Relaxed structures: Pd3Zn2O8

In Pd3Zn2O8, a fraction x of the Pd atoms was replaced by Pt. Every composition used one cell of 13 atoms with 3 of these sites, and the atoms and the lattice relaxed.

Pd3Zn2O8 (C2/m), relaxed in r2SCAN (VASP):
{"group": "C2/m", "cell": {"a": 9.704, "b": 5.926, "c": 5.204, "beta": 101.23}, "sites": [["O", "4i", 0.1064, 0, 0.3681], ["O", "4i", 0.1097, 0.5, 0.3879], ["O", "8j", 0.1224, 0.2279, 0.8615], ["Pd", "2a", 0, 0, 0], ["Pd", "4h", 0, 0.2513, 0.5], ["Zn", "4i", 0.2001, 0.5, 0.0861]]}

Pd3Zn2O8 (C2/m), relaxed in PBEsol (Quantum ESPRESSO):
{"group": "C2/m", "cell": {"a": 9.637, "b": 5.929, "c": 5.217, "beta": 101.41}, "sites": [["O", "4i", 0.107, 0, 0.3691], ["O", "4i", 0.1114, 0.5, 0.3909], ["O", "8j", 0.123, 0.2276, 0.8614], ["Pd", "2a", 0, 0, 0], ["Pd", "4h", 0, 0.2509, 0.5], ["Zn", "4i", 0.1979, 0.5, 0.0856]]}

Pd2PtZn2O8 (C2/m), relaxed in PBEsol (Quantum ESPRESSO):
{"group": "C2/m", "cell": {"a": 9.643, "b": 5.929, "c": 5.269, "beta": 101.8}, "sites": [["O", "4i", 0.1061, 0, 0.3685], ["O", "4i", 0.111, 0.5, 0.3895], ["O", "8j", 0.1226, 0.2266, 0.8609], ["Pd", "4h", 0, 0.2514, 0.5], ["Pt", "2a", 0, 0, 0], ["Zn", "4i", 0.1959, 0.5, 0.087]]}

PdPt2Zn2O8 (C2), relaxed in PBEsol (Quantum ESPRESSO):
{"group": "C2", "cell": {"a": 9.578, "b": 5.971, "c": 5.298, "beta": 101.42}, "sites": [["O", "4c", 0.1055, 0.9995, 0.3667], ["O", "4c", 0.1094, 0.5001, 0.3854], ["O", "4c", 0.1218, 0.227, 0.8583], ["O", "4c", 0.1234, 0.7738, 0.8596], ["Pd", "2b", 0, 0.7487, 0.5], ["Pt", "2a", 0, 0.9986, 0], ["Pt", "2b", 0, 0.2507, 0.5], ["Zn", "4c", 0.1942, 0.5007, 0.0822]]}

Pt3Zn2O8 (C2/m), relaxed in PBEsol (Quantum ESPRESSO):
{"group": "C2/m", "cell": {"a": 9.507, "b": 6.02, "c": 5.323, "beta": 101.18}, "sites": [["O", "4i", 0.1051, 0, 0.3656], ["O", "4i", 0.1075, 0.5, 0.3812], ["O", "8j", 0.1224, 0.2266, 0.857], ["Pt", "2a", 0, 0, 0], ["Pt", "4h", 0, 0.2504, 0.5], ["Zn", "4i", 0.1923, 0.5, 0.0779]]}
